Relaxed structures from a DFT study of interstitial N in MoS2 (R3m)

They can include metastable forms and reference structures, such as a clean host or a free molecule. Learned potentials proposed many of the starting structures, and made any amorphous part.

A periodic cell (Mo16NS32, charge -3), relaxed in r2SCAN+rVV10:
49
Lattice="6.3508 -3.6667 -6.1949 0 7.3333 -6.1949 6.3508 3.6667 6.1949" pbc="T T T"
N 8.607 4.261 -8.295
S 7.929 0.942 -7.747
S 6.204 3.705 -7.713
Mo 7.96 4.606 -6.314
Mo 7.927 -0.892 -6.187
Mo 3.162 1.84 -6.167
Mo 6.32 1.845 -6.212
Mo 1.624 4.564 -6.158
Mo 4.626 4.599 -6.153
Mo 3.154 7.347 -6.16
Mo 12.666 7.334 -6.189
S 6.357 3.718 -4.69
S 9.479 3.686 -4.697
S 7.907 6.404 -4.67
S 6.332 -1.823 -4.638
S 4.759 0.922 -4.624
S 7.916 0.945 -4.641
S 3.143 3.641 -4.552
S 1.555 6.418 -4.621
S 4.731 6.438 -4.611
S 11.084 6.432 -4.63
S 3.572 7.102 -1.802
S 11.082 -0.921 -1.565
S 7.855 -0.82 -1.559
S 9.504 1.846 -1.566
S 4.783 4.551 -1.559
S 11.078 4.593 -1.559
S 9.491 7.311 -1.572
S 4.71 -0.897 -1.536
S 3.159 1.841 -1.543
S 12.685 1.843 -1.538
S 6.332 1.859 -1.54
S 7.938 4.586 -1.533
S 6.404 7.338 -1.525
S 7.923 10.088 -1.532
Mo 6.284 0.049 0.017
Mo 9.506 0.011 -0.016
Mo 4.754 2.765 0.024
Mo 7.934 2.758 0.02
Mo 11.088 2.759 0.007
Mo 3.213 5.469 0.003
Mo 6.35 5.491 0.021
Mo 4.758 8.236 -0.007
S 9.517 1.829 1.573
S 3.159 1.867 1.578
S 6.335 1.853 1.585
S 4.766 4.593 1.599
S 7.932 4.578 1.58
S 6.334 7.336 1.572

A periodic cell (Mo16NS32, charge -1), relaxed in r2SCAN+rVV10:
49
Lattice="6.3508 -3.6667 -6.1949 0 7.3333 -6.1949 6.3508 3.6667 6.1949" pbc="T T T"
S 6.392 3.694 -8.803
S 4.828 1.001 -7.704
S 7.879 1.003 -7.704
S 3.293 3.675 -7.702
S 9.41 3.676 -7.695
S 4.814 6.316 -7.704
S 7.89 6.311 -7.697
N 6.364 3.675 -7.136
Mo 3.19 1.839 -6.167
Mo 9.515 1.838 -6.162
Mo 6.351 7.321 -6.164
Mo 6.356 1.867 -6.046
Mo 4.797 4.569 -6.038
Mo 7.907 4.566 -6.029
S 6.351 -1.82 -4.717
S 1.604 6.41 -4.72
S 11.103 6.412 -4.711
S 4.74 0.871 -4.593
S 7.966 0.869 -4.591
S 3.129 3.662 -4.588
S 9.576 3.659 -4.58
S 4.743 6.466 -4.588
S 7.956 6.467 -4.582
S 6.348 3.661 -4.426
S 3.18 1.833 -1.591
S 6.352 1.796 -1.564
S 9.522 1.829 -1.588
S 4.734 4.603 -1.558
S 7.969 4.602 -1.56
S 6.349 7.327 -1.587
Mo 3.194 -0.013 -0.04
Mo 9.508 -0.014 -0.032
Mo 4.766 2.748 -0.031
Mo 7.938 2.748 -0.031
Mo 1.588 2.764 -0.039
Mo 11.115 2.763 -0.039
Mo 6.352 5.501 -0.026
Mo 4.748 8.238 -0.027
Mo 7.956 8.239 -0.035
S 3.173 1.828 1.513
S 9.53 1.831 1.516
S 6.351 1.856 1.542
S 4.782 4.57 1.543
S 7.925 4.573 1.541
S 6.355 7.34 1.52
S 4.737 2.729 4.593
S 7.961 2.731 4.587
S 6.35 5.521 4.584
Mo 6.35 3.663 6.133

A periodic cell (Mo16NS32, charge +1, atomic moments summing to 1.6 μB), relaxed in r2SCAN+rVV10:
49
Lattice="6.3508 -3.6667 -6.1949 0 7.3333 -6.1949 6.3508 3.6667 6.1949" pbc="T T T"
S 6.352 3.625 -8.823
S 4.794 0.958 -7.713
S 7.912 0.958 -7.713
S 3.234 3.662 -7.719
S 9.471 3.664 -7.719
S 4.793 6.371 -7.724
S 7.914 6.371 -7.724
N 6.349 3.664 -7.192
Mo 3.188 1.837 -6.165
Mo 9.518 1.838 -6.165
Mo 6.353 7.326 -6.174
Mo 6.353 1.853 -6.102
Mo 4.787 4.574 -6.109
Mo 7.917 4.574 -6.109
S 6.353 -1.82 -4.684
S 1.609 6.409 -4.694
S 11.098 6.409 -4.694
S 4.756 0.891 -4.603
S 7.95 0.891 -4.604
S 3.157 3.671 -4.608
S 9.549 3.673 -4.609
S 4.752 6.44 -4.612
S 7.955 6.439 -4.612
S 6.353 3.671 -4.501
S 3.181 1.839 -1.573
S 9.525 1.84 -1.572
S 6.353 7.325 -1.571
S 6.353 1.819 -1.548
S 4.75 4.596 -1.546
S 7.956 4.596 -1.546
Mo 3.192 0.001 -0.021
Mo 9.515 0.002 -0.021
Mo 1.596 2.755 -0.011
Mo 4.764 2.751 -0.005
Mo 7.941 2.751 -0.005
Mo 11.11 2.755 -0.011
Mo 6.353 5.499 -0.001
Mo 4.763 8.24 -0.016
Mo 7.944 8.239 -0.016
S 3.181 1.831 1.543
S 9.525 1.831 1.543
S 6.353 7.334 1.546
S 6.353 1.844 1.556
S 4.773 4.578 1.561
S 7.932 4.578 1.561
S 4.753 2.741 4.614
S 7.953 2.741 4.614
S 6.353 5.513 4.617
Mo 6.353 3.664 6.159

A periodic cell (Mo16NS32, charge -2, atomic moments summing to 0.8 μB), relaxed in r2SCAN+rVV10:
49
Lattice="6.3508 -3.6667 -6.1949 0 7.3333 -6.1949 6.3508 3.6667 6.1949" pbc="T T T"
N 8.592 4.216 -8.188
S 6.182 3.671 -7.782
S 7.934 0.936 -7.742
S 1.575 6.423 -7.72
Mo 7.748 4.687 -6.322
Mo 7.913 -0.898 -6.177
Mo 3.165 1.83 -6.175
Mo 6.308 1.852 -6.222
Mo 1.571 4.58 -6.157
Mo 4.704 4.578 -6.174
Mo 3.143 7.352 -6.156
S 9.438 3.72 -4.833
S 6.322 3.678 -4.654
S 7.915 6.438 -4.663
S 6.325 -1.82 -4.62
S 4.763 0.919 -4.634
S 7.914 0.952 -4.643
S 3.152 3.659 -4.603
S 1.553 6.427 -4.61
S 4.752 6.43 -4.63
S 11.078 6.424 -4.649
S 3.59 7.091 -1.76
S 7.845 -0.793 -1.593
S 9.508 1.86 -1.561
S 4.802 4.53 -1.551
S 11.079 4.582 -1.565
S 6.418 7.319 -1.555
S 4.755 10.074 -1.557
S 4.717 -0.891 -1.525
S 3.161 1.847 -1.515
S 12.692 1.842 -1.549
S 6.33 1.87 -1.544
S 7.924 4.591 -1.53
S 9.483 7.332 -1.53
Mo 9.491 0.013 -0.042
Mo 12.681 0.011 0.013
Mo 6.327 0.061 0.017
Mo 4.769 2.761 0.043
Mo 7.927 2.757 0.02
Mo 11.1 2.759 0.002
Mo 3.239 5.423 0.006
Mo 6.345 5.502 0.036
Mo 4.867 8.234 0.003
S 9.521 1.823 1.55
S 3.15 1.86 1.582
S 6.35 1.855 1.604
S 4.779 4.578 1.619
S 7.937 4.581 1.582
S 6.358 7.322 1.618

A periodic cell (Mo16NS32, atomic moments summing to 0.8 μB), relaxed in r2SCAN+rVV10:
49
Lattice="6.3508 -3.6667 -6.1949 0 7.3333 -6.1949 6.3508 3.6667 6.1949" pbc="T T T"
S 6.439 3.76 -8.801
S 4.805 0.982 -7.722
S 7.905 0.974 -7.715
S 3.271 3.669 -7.716
S 9.43 3.673 -7.694
S 7.899 6.337 -7.691
S 4.8 6.353 -7.705
N 6.389 3.714 -7.151
Mo 3.19 1.838 -6.175
Mo 9.517 1.834 -6.162
Mo 6.35 7.324 -6.157
Mo 6.353 1.873 -6.095
Mo 4.795 4.568 -6.069
Mo 7.925 4.575 -6.032
S 6.336 -1.829 -4.71
S 1.593 6.384 -4.718
S 11.092 6.391 -4.721
S 4.755 0.888 -4.614
S 7.944 0.884 -4.609
S 3.142 3.661 -4.603
S 9.578 3.656 -4.581
S 4.741 6.448 -4.596
S 7.96 6.466 -4.581
S 6.347 3.658 -4.454
S 3.176 1.831 -1.576
S 9.518 1.832 -1.583
S 7.959 4.594 -1.554
S 6.348 7.319 -1.585
S 6.348 1.805 -1.548
S 4.737 4.593 -1.548
Mo 3.184 -0.008 -0.023
Mo 9.512 -0.009 -0.027
Mo 4.76 2.744 -0.011
Mo 7.94 2.747 -0.017
Mo 1.589 2.753 -0.023
Mo 11.109 2.76 -0.035
Mo 6.351 5.495 -0.017
Mo 4.75 8.231 -0.031
Mo 7.953 8.228 -0.038
S 3.166 1.826 1.535
S 9.532 1.832 1.526
S 7.932 4.575 1.546
S 6.356 7.332 1.523
S 6.351 1.852 1.555
S 4.776 4.571 1.553
S 4.736 2.73 4.594
S 7.956 2.734 4.598
S 6.35 5.513 4.601
Mo 6.344 3.652 6.136

A periodic cell (Mo32NS64, charge -1), relaxed in r2SCAN+rVV10:
97
Lattice="-12.7017 0 0 -6.3508 -11 0 -6.3508 -3.6667 12.3898" pbc="T T T"
S -15.889 -9.171 1.52
S -12.701 -9.162 1.543
S -9.513 -9.17 1.521
S -6.351 -9.143 1.473
S -14.287 -6.414 1.542
S -11.114 -6.414 1.542
S -7.939 -6.425 1.54
S -4.761 -6.426 1.54
S -9.537 -3.659 1.54
S -3.163 -3.659 1.541
S -12.7 -3.65 1.52
S -11.096 -0.925 1.473
S -7.948 -0.907 1.54
S -4.753 -0.907 1.541
S -1.604 -0.924 1.476
S -6.35 -3.664 1.553
S -19.028 -10.979 3.637
S -15.968 -10.982 4.75
S -12.701 -10.993 4.681
S -9.434 -10.983 4.746
S -14.307 -8.258 4.681
S -11.096 -8.257 4.679
S -7.903 -8.332 4.746
S -15.873 -5.501 4.682
S -12.701 -5.478 4.678
S -9.529 -5.5 4.681
S -6.35 -5.525 4.689
S -14.231 -2.676 4.745
S -11.169 -2.676 4.745
S -7.961 -2.734 4.689
S -4.739 -2.734 4.688
S -17.497 -8.334 4.75
N -19.046 -10.994 5.293
Mo -12.7 -12.83 6.229
Mo -14.297 -10.085 6.248
Mo -11.103 -10.084 6.245
Mo -15.884 -7.336 6.248
Mo -12.701 -7.331 6.221
Mo -9.517 -7.337 6.245
Mo -17.462 -4.581 6.229
Mo -14.287 -4.571 6.245
Mo -11.114 -4.571 6.245
Mo -7.938 -4.582 6.229
Mo -22.217 -12.825 6.275
Mo -15.885 -12.825 6.277
Mo -19.051 -7.341 6.277
Mo -19.05 -12.792 6.392
Mo -20.605 -10.099 6.394
Mo -17.495 -10.099 6.4
S -12.699 -11.001 7.786
S -14.28 -8.243 7.783
S -11.12 -8.243 7.782
S -15.878 -5.494 7.786
S -12.7 -5.506 7.781
S -9.523 -5.496 7.785
S -6.35 -5.48 7.792
S -7.922 -2.756 7.791
S -4.776 -2.755 7.79
S -15.835 -11.006 7.856
S -9.563 -11.004 7.852
S -17.45 -8.208 7.857
S -7.952 -8.211 7.853
S -14.313 -2.777 7.851
S -11.088 -2.778 7.853
S -19.052 -10.999 8.008
S -22.216 -12.824 10.801
S -19.052 -12.837 10.829
S -15.887 -12.825 10.802
S -12.701 -12.819 10.778
S -20.645 -10.078 10.829
S -17.459 -10.077 10.828
S -14.287 -10.061 10.816
S -11.114 -10.061 10.816
S -19.052 -7.343 10.801
S -15.858 -7.338 10.815
S -12.7 -7.33 10.834
S -9.543 -7.338 10.817
S -17.454 -4.586 10.778
S -14.272 -4.591 10.816
S -11.128 -4.591 10.817
S -7.948 -4.586 10.779
Mo -14.289 -11.906 12.34
Mo -11.113 -11.906 12.34
Mo -17.457 -6.418 12.34
Mo -7.944 -6.417 12.341
Mo -15.869 -3.667 12.34
Mo -9.532 -3.667 12.342
Mo -6.35 -3.664 12.328
Mo -20.639 -11.914 12.372
Mo -17.465 -11.913 12.372
Mo -19.052 -9.164 12.371
Mo -15.874 -9.162 12.379
Mo -12.701 -9.163 12.383
Mo -9.527 -9.162 12.38
Mo -14.288 -6.414 12.383
Mo -11.114 -6.414 12.384
Mo -12.701 -3.666 12.38

A periodic cell (Mo32NS64, charge +1, atomic moments summing to 1.6 μB), relaxed in r2SCAN+rVV10:
97
Lattice="-12.7017 0 0 -6.3508 -11 0 -6.3508 -3.6667 12.3898" pbc="T T T"
S -15.876 -9.17 1.509
S -12.703 -9.166 1.524
S -9.527 -9.169 1.513
S -6.348 -9.151 1.464
S -14.288 -6.419 1.525
S -11.117 -6.418 1.526
S -7.942 -6.426 1.524
S -4.759 -6.426 1.522
S -12.701 -3.667 1.51
S -9.536 -3.665 1.521
S -6.352 -3.665 1.532
S -3.167 -3.666 1.52
S -11.088 -0.929 1.462
S -7.945 -0.909 1.52
S -4.759 -0.91 1.522
S -1.606 -0.929 1.464
S -19.061 -11.023 3.617
S -15.926 -11 4.707
S -12.7 -11 4.668
S -9.474 -10.995 4.714
S -17.489 -8.296 4.71
S -14.299 -8.257 4.66
S -11.103 -8.256 4.663
S -7.919 -8.299 4.716
S -15.874 -5.502 4.67
S -12.7 -5.489 4.663
S -9.527 -5.503 4.671
S -6.35 -5.522 4.682
S -14.264 -2.71 4.714
S -11.139 -2.713 4.712
S -7.951 -2.744 4.68
S -4.746 -2.741 4.681
N -19.063 -10.996 5.222
Mo -12.701 -12.832 6.224
Mo -14.295 -10.084 6.224
Mo -11.11 -10.082 6.227
Mo -15.879 -7.342 6.226
Mo -12.703 -7.334 6.207
Mo -9.525 -7.34 6.23
Mo -17.463 -4.586 6.225
Mo -14.285 -4.581 6.228
Mo -11.116 -4.58 6.229
Mo -7.939 -4.587 6.225
Mo -22.222 -12.828 6.258
Mo -19.052 -12.813 6.322
Mo -15.881 -12.83 6.254
Mo -20.626 -10.09 6.33
Mo -17.486 -10.094 6.318
Mo -19.054 -7.345 6.259
S -15.854 -10.996 7.816
S -12.703 -10.996 7.774
S -9.553 -10.995 7.825
S -17.448 -8.237 7.821
S -14.281 -8.248 7.769
S -11.125 -8.246 7.772
S -7.957 -8.23 7.828
S -15.873 -5.505 7.774
S -12.701 -5.512 7.772
S -9.528 -5.503 7.777
S -6.349 -5.491 7.787
S -14.296 -2.773 7.821
S -11.104 -2.773 7.818
S -7.928 -2.756 7.784
S -4.771 -2.757 7.786
S -19.051 -11.002 7.924
S -22.217 -12.825 10.784
S -19.051 -12.836 10.808
S -15.886 -12.827 10.788
S -12.702 -12.824 10.776
S -20.642 -10.082 10.807
S -17.461 -10.083 10.809
S -14.288 -10.072 10.804
S -11.115 -10.07 10.802
S -19.052 -7.348 10.784
S -15.864 -7.342 10.8
S -12.702 -7.334 10.816
S -9.539 -7.341 10.801
S -17.455 -4.589 10.775
S -14.275 -4.59 10.797
S -11.125 -4.59 10.8
S -7.947 -4.588 10.777
Mo -14.299 -11.915 12.338
Mo -11.104 -11.913 12.333
Mo -17.465 -6.429 12.332
Mo -7.938 -6.429 12.332
Mo -15.865 -3.661 12.329
Mo -9.537 -3.66 12.335
Mo -6.351 -3.667 12.317
Mo -20.639 -11.916 12.355
Mo -17.467 -11.916 12.357
Mo -19.053 -9.17 12.356
Mo -15.875 -9.167 12.362
Mo -12.703 -9.167 12.366
Mo -9.528 -9.167 12.36
Mo -14.291 -6.416 12.363
Mo -11.115 -6.415 12.364
Mo -12.702 -3.668 12.359

A periodic cell (Mo32NS64, atomic moments summing to 0.8 μB), relaxed in r2SCAN+rVV10:
97
Lattice="-12.7017 0 0 -6.3508 -11 0 -6.3508 -3.6667 12.3898" pbc="T T T"
S -15.89 -9.178 1.532
S -12.705 -9.17 1.545
S -9.526 -9.18 1.52
S -6.369 -9.163 1.478
S -14.292 -6.421 1.544
S -11.118 -6.421 1.541
S -7.946 -6.432 1.537
S -4.766 -6.431 1.54
S -12.71 -3.664 1.514
S -9.542 -3.669 1.534
S -6.354 -3.67 1.548
S -3.17 -3.668 1.534
S -11.113 -0.951 1.475
S -7.951 -0.916 1.54
S -4.758 -0.916 1.535
S -1.62 -0.947 1.464
S -18.963 -10.898 3.616
S -15.95 -10.977 4.743
S -12.704 -10.994 4.672
S -9.451 -10.985 4.719
S -17.484 -8.317 4.745
S -14.305 -8.259 4.672
S -11.101 -8.257 4.663
S -7.907 -8.306 4.722
S -15.875 -5.504 4.669
S -12.703 -5.486 4.657
S -9.528 -5.501 4.663
S -6.349 -5.521 4.679
S -14.249 -2.689 4.708
S -11.144 -2.691 4.71
S -7.956 -2.736 4.676
S -4.745 -2.738 4.672
N -19.013 -10.95 5.257
Mo -12.7 -12.831 6.218
Mo -14.294 -10.082 6.241
Mo -11.103 -10.083 6.228
Mo -15.878 -7.333 6.24
Mo -12.701 -7.331 6.207
Mo -9.524 -7.337 6.226
Mo -17.463 -4.58 6.219
Mo -14.285 -4.569 6.22
Mo -11.119 -4.573 6.219
Mo -7.941 -4.582 6.218
Mo -22.218 -12.824 6.25
Mo -19.051 -12.784 6.322
Mo -15.882 -12.826 6.259
Mo -20.606 -10.097 6.345
Mo -19.051 -7.335 6.266
Mo -17.478 -10.088 6.39
S -15.831 -11.01 7.848
S -12.693 -11.001 7.775
S -9.551 -11 7.825
S -17.448 -8.201 7.849
S -14.276 -8.241 7.777
S -11.121 -8.245 7.767
S -7.957 -8.221 7.826
S -15.87 -5.487 7.773
S -12.702 -5.502 7.762
S -9.533 -5.497 7.767
S -6.352 -5.479 7.784
S -14.295 -2.765 7.813
S -11.107 -2.771 7.812
S -7.926 -2.757 7.78
S -4.769 -2.752 7.778
S -19.057 -11.005 7.962
S -22.224 -12.834 10.809
S -19.059 -12.84 10.829
S -15.895 -12.831 10.799
S -12.706 -12.829 10.791
S -20.649 -10.091 10.828
S -17.464 -10.088 10.825
S -14.29 -10.072 10.815
S -11.119 -10.078 10.82
S -19.057 -7.359 10.793
S -9.551 -7.352 10.809
S -15.861 -7.347 10.811
S -12.706 -7.339 10.83
S -17.459 -4.594 10.785
S -14.283 -4.593 10.82
S -11.137 -4.596 10.812
S -7.957 -4.596 10.773
Mo -14.305 -11.916 12.344
Mo -17.467 -6.436 12.335
Mo -7.953 -6.433 12.33
Mo -9.541 -3.674 12.337
Mo -6.364 -3.682 12.328
Mo -20.646 -11.922 12.377
Mo -17.471 -11.921 12.372
Mo -11.114 -11.92 12.354
Mo -19.058 -9.175 12.37
Mo -15.879 -9.171 12.376
Mo -12.706 -9.172 12.382
Mo -9.534 -9.173 12.378
Mo -14.294 -6.421 12.38
Mo -11.12 -6.422 12.376
Mo -15.879 -3.671 12.353
Mo -12.708 -3.672 12.38

A periodic cell (Mo16NS32, charge +1, net moment 2 μB), relaxed in HSE06:
49
Lattice="6.3508 -3.6667 -6.1949 0 7.3333 -6.1949 6.3508 3.6667 6.1949" pbc="T T T"
S 6.351 3.626 -8.804
S 4.793 0.959 -7.694
S 7.912 0.959 -7.694
S 3.233 3.663 -7.7
S 9.471 3.664 -7.7
S 4.792 6.372 -7.705
S 7.913 6.372 -7.705
N 6.349 3.664 -7.192
Mo 3.189 1.836 -6.165
Mo 9.518 1.837 -6.165
Mo 6.354 7.326 -6.174
Mo 6.353 1.852 -6.102
Mo 4.787 4.573 -6.109
Mo 7.918 4.573 -6.109
S 6.353 -1.82 -4.703
S 1.609 6.409 -4.713
S 11.098 6.409 -4.713
S 4.756 0.891 -4.622
S 7.95 0.891 -4.623
S 3.157 3.671 -4.627
S 9.549 3.673 -4.628
S 4.753 6.44 -4.631
S 7.955 6.439 -4.631
S 6.353 3.671 -4.52
S 1.602 -0.925 -1.562
S 0.001 1.847 -1.558
S 3.18 1.84 -1.554
S 9.525 1.84 -1.553
S 6.353 7.326 -1.552
S 6.353 1.82 -1.529
S 4.749 4.597 -1.527
S 7.955 4.597 -1.527
Mo 3.192 0.001 -0.021
Mo 9.515 0.001 -0.021
Mo 1.596 2.754 -0.011
Mo 4.764 2.751 -0.005
Mo 7.942 2.751 -0.005
Mo 11.11 2.754 -0.011
Mo 6.353 5.498 -0.001
Mo 4.763 8.239 -0.016
Mo 7.944 8.238 -0.016
S 3.181 1.831 1.524
S 6.353 1.844 1.537
S 9.526 1.831 1.524
S 4.773 4.578 1.542
S 7.932 4.578 1.542
S 6.353 7.334 1.527
S 4.752 2.742 4.633
Mo 6.354 3.663 6.159

A periodic cell (Mo16NS32, net moment 1 μB), relaxed in HSE06:
49
Lattice="6.3508 -3.6667 -6.1949 0 7.3333 -6.1949 6.3508 3.6667 6.1949" pbc="T T T"
S 6.438 3.761 -8.781
S 4.805 0.982 -7.703
S 7.904 0.975 -7.696
S 3.27 3.67 -7.697
S 9.429 3.673 -7.675
S 7.899 6.338 -7.672
S 4.799 6.354 -7.686
N 6.389 3.714 -7.151
Mo 3.191 1.837 -6.175
Mo 9.518 1.833 -6.162
Mo 6.351 7.324 -6.157
Mo 6.354 1.872 -6.095
Mo 4.795 4.567 -6.069
Mo 7.925 4.574 -6.032
S 6.336 -1.829 -4.729
S 1.593 6.384 -4.737
S 11.092 6.391 -4.74
S 4.755 0.888 -4.634
S 7.944 0.884 -4.628
S 3.143 3.661 -4.622
S 9.578 3.656 -4.6
S 4.741 6.448 -4.615
S 7.96 6.466 -4.6
S 6.347 3.658 -4.473
S 3.175 1.832 -1.557
S 9.517 1.833 -1.564
S 6.347 7.319 -1.566
S 6.347 1.806 -1.528
S 4.736 4.593 -1.529
S 7.959 4.594 -1.535
Mo 3.184 -0.009 -0.023
Mo 9.513 -0.009 -0.027
Mo 4.76 2.743 -0.011
Mo 7.94 2.746 -0.017
Mo 1.59 2.752 -0.023
Mo 11.109 2.759 -0.035
Mo 6.352 5.494 -0.017
Mo 4.751 8.23 -0.031
Mo 7.954 8.227 -0.038
S 3.166 1.826 1.516
S 9.533 1.832 1.507
S 6.351 1.852 1.535
S 4.776 4.571 1.534
S 7.932 4.575 1.527
S 6.356 7.332 1.504
S 4.735 2.73 4.613
S 7.956 2.734 4.617
S 6.349 5.514 4.62
Mo 6.344 3.651 6.136

A periodic cell (Mo16NS32, charge -1), relaxed in HSE06:
49
Lattice="6.3508 -3.6667 -6.1949 0 7.3333 -6.1949 6.3508 3.6667 6.1949" pbc="T T T"
S 6.385 3.691 -8.78
S 4.824 1.002 -7.684
S 7.879 1.004 -7.683
S 3.288 3.674 -7.683
S 9.415 3.675 -7.676
S 4.814 6.318 -7.683
S 7.892 6.316 -7.677
N 6.361 3.672 -7.133
Mo 3.189 1.838 -6.167
Mo 9.516 1.837 -6.163
Mo 6.352 7.32 -6.165
Mo 6.353 1.872 -6.047
Mo 4.801 4.562 -6.042
Mo 7.904 4.562 -6.034
S 6.351 -1.817 -4.738
S 1.607 6.408 -4.74
S 11.102 6.41 -4.733
S 4.739 0.873 -4.613
S 7.964 0.872 -4.612
S 3.13 3.661 -4.609
S 9.576 3.66 -4.602
S 4.744 6.462 -4.61
S 7.958 6.464 -4.604
S 6.35 3.662 -4.439
S 3.18 1.834 -1.572
S 9.522 1.831 -1.569
S 6.35 7.327 -1.567
S 6.352 1.798 -1.542
S 4.734 4.603 -1.537
S 7.967 4.601 -1.539
Mo 3.194 -0.014 -0.039
Mo 9.511 -0.014 -0.033
Mo 4.765 2.748 -0.029
Mo 7.94 2.747 -0.028
Mo 1.588 2.763 -0.038
Mo 11.117 2.763 -0.038
Mo 6.352 5.5 -0.024
Mo 4.749 8.24 -0.029
Mo 7.957 8.239 -0.035
S 3.172 1.827 1.495
S 9.532 1.83 1.498
S 6.351 1.854 1.523
S 4.781 4.571 1.524
S 7.925 4.573 1.522
S 6.355 7.341 1.501
S 4.739 2.732 4.611
S 7.962 2.733 4.606
S 6.35 5.523 4.604
Mo 6.353 3.663 6.134

A periodic cell (Mo16NS32, charge -3), relaxed in HSE06:
49
Lattice="6.3508 -3.6667 -6.1949 0 7.3333 -6.1949 6.3508 3.6667 6.1949" pbc="T T T"
N 8.65 4.206 -8.286
S 6.33 -1.828 -7.715
S 7.937 0.952 -7.714
S 6.223 3.744 -7.69
S 11.074 6.394 -7.72
Mo 8.096 4.561 -6.343
Mo 7.906 -0.889 -6.183
Mo 3.167 1.84 -6.175
Mo 6.321 1.862 -6.221
Mo 1.588 4.548 -6.162
Mo 4.59 4.63 -6.171
Mo 12.656 7.333 -6.187
S 6.377 3.771 -4.761
S 6.321 -1.827 -4.654
S 4.775 0.935 -4.658
S 7.898 0.954 -4.662
S 9.518 3.659 -4.679
S 1.531 6.409 -4.652
S 7.869 6.383 -4.737
S 11.067 6.42 -4.665
S 4.719 6.458 -4.653
S 3.139 3.643 -4.595
S 3.585 7.073 -1.764
S 9.47 7.312 -1.551
S 4.691 -0.867 -1.514
S 7.819 -0.794 -1.532
S 3.155 1.861 -1.502
S 6.324 1.886 -1.529
S 9.502 1.851 -1.533
S 4.797 4.55 -1.521
S 7.935 4.58 -1.506
S 11.092 4.596 -1.537
S 6.397 7.308 -1.513
S 7.9 10.078 -1.506
Mo 3.126 0.026 0.031
Mo 9.481 0.016 -0.021
Mo 6.241 0.095 0.012
Mo 4.771 2.776 0.036
Mo 7.92 2.754 0.023
Mo 11.097 2.763 0.004
Mo 3.236 5.45 0.028
Mo 6.359 5.487 0.035
Mo 4.794 8.195 0.007
S 9.516 1.824 1.542
S 3.149 1.878 1.545
S 6.336 1.863 1.581
S 4.791 4.578 1.597
S 7.947 4.573 1.559
S 6.352 7.31 1.579

A periodic cell (Mo16NS32, charge -2, net moment 1 μB), relaxed in HSE06:
49
Lattice="6.3508 -3.6667 -6.1949 0 7.3333 -6.1949 6.3508 3.6667 6.1949" pbc="T T T"
N 8.585 4.219 -8.172
S 6.172 3.675 -7.757
S 6.343 -1.826 -7.716
S 7.938 0.939 -7.716
S 1.575 6.42 -7.697
S 4.718 6.444 -7.693
S 11.101 6.404 -7.722
Mo 7.725 4.709 -6.33
Mo 7.921 -0.9 -6.179
Mo 6.306 1.855 -6.226
Mo 1.58 4.579 -6.156
Mo 4.69 4.575 -6.174
Mo 3.14 7.35 -6.156
S 9.425 3.723 -4.862
S 6.328 -1.822 -4.65
S 4.763 0.917 -4.662
S 7.915 0.951 -4.672
S 6.314 3.677 -4.682
S 4.753 6.431 -4.657
S 7.914 6.446 -4.684
S 11.075 6.42 -4.676
S 3.15 3.652 -4.619
S 1.553 6.423 -4.633
S 3.578 7.098 -1.733
S 7.842 -0.78 -1.571
S 3.164 1.846 -1.496
S 6.334 1.876 -1.516
S 9.508 1.862 -1.543
S 4.807 4.529 -1.527
S 7.93 4.589 -1.514
S 11.078 4.581 -1.541
S 6.42 7.317 -1.527
S 9.48 7.328 -1.512
Mo 9.485 0.02 -0.04
Mo 12.683 0.007 0.013
Mo 6.328 0.069 0.016
Mo 4.767 2.755 0.043
Mo 7.936 2.764 0.02
Mo 11.096 2.757 0.001
Mo 3.252 5.419 0.008
Mo 6.359 5.493 0.035
Mo 9.512 5.493 0.02
Mo 4.869 8.224 0.006
S 9.521 1.824 1.53
S 3.152 1.858 1.561
S 6.355 1.858 1.578
S 4.787 4.574 1.594
S 7.943 4.577 1.564
S 6.365 7.316 1.592

A periodic cell (Mo16NS32, charge +1, net moment 2 μB), relaxed in DD-RSH-CAM:
49
Lattice="6.3508 -3.6667 -6.1949 0 7.3333 -6.1949 6.3508 3.6667 6.1949" pbc="T T T"
S 6.351 3.626 -8.803
S 4.793 0.959 -7.693
S 7.912 0.959 -7.693
S 3.233 3.663 -7.7
S 9.471 3.664 -7.7
S 4.792 6.372 -7.704
S 7.913 6.372 -7.704
N 6.349 3.664 -7.192
Mo 3.189 1.836 -6.165
Mo 9.518 1.837 -6.165
Mo 6.354 7.326 -6.174
Mo 6.353 1.852 -6.102
Mo 4.787 4.573 -6.109
Mo 7.918 4.573 -6.109
S 6.353 -1.82 -4.704
S 1.609 6.409 -4.714
S 11.098 6.409 -4.714
S 4.756 0.891 -4.623
S 7.95 0.891 -4.623
S 3.157 3.671 -4.627
S 9.549 3.673 -4.628
S 4.753 6.44 -4.631
S 7.955 6.439 -4.631
S 6.353 3.671 -4.52
S 1.602 -0.925 -1.562
S 0.001 1.847 -1.558
S 3.18 1.84 -1.553
S 9.525 1.84 -1.553
S 6.353 7.326 -1.552
S 6.353 1.82 -1.529
S 4.749 4.597 -1.526
S 7.955 4.597 -1.526
Mo 3.192 0.001 -0.021
Mo 9.515 0.001 -0.021
Mo 1.596 2.754 -0.011
Mo 4.764 2.751 -0.005
Mo 7.942 2.751 -0.005
Mo 11.11 2.754 -0.011
Mo 6.353 5.498 -0.001
Mo 4.763 8.239 -0.016
Mo 7.944 8.238 -0.016
S 3.181 1.831 1.524
S 6.353 1.844 1.536
S 9.526 1.831 1.524
S 4.773 4.578 1.542
S 7.932 4.578 1.542
S 6.353 7.334 1.527
S 4.752 2.742 4.633
Mo 6.354 3.663 6.159
